Relaxed structures: BaSrHfTiO6

In BaSrHfTiO6, every Ba atom was replaced by Ca, Sn or Pb. Each began in the structure of BaSrHfTiO6, and the atoms and the lattice relaxed within its symmetry.

CaSrHfTiO6 (Pmm2), unstable to distortion according to a learned potential, relaxed in PBEsol (doubtful):
{"group": "Pmm2", "cell": {"a": 5.568, "b": 5.578, "c": 4.152}, "sites": [["Ca", "1d", 0.5, 0.5, 0.1184], ["Hf", "1c", 0.5, 0, 0.5103], ["O", "1b", 0, 0.5, 0.9607], ["O", "1c", 0.5, 0, 0.9887], ["O", "4i", 0.2434, 0.2588, 0.452], ["Sr", "1a", 0, 0, 0.0412], ["Ti", "1b", 0, 0.5, 0.5323]]}

PbSrHfTiO6 (Pmm2), held on the lattice of BaSrHfTiO6, relaxed in PBEsol:
{"group": "Pmm2", "cell": {"a": 5.672, "b": 5.677, "c": 4.111}, "sites": [["Hf", "1b", 0, 0.5, 0.495], ["O", "1b", 0, 0.5, 0.0096], ["O", "1c", 0.5, 0, 0.0353], ["O", "4i", 0.2546, 0.2395, 0.5378], ["Pb", "1d", 0.5, 0.5, 0.917], ["Sr", "1a", 0, 0, 0.9638], ["Ti", "1c", 0.5, 0, 0.4685]]}
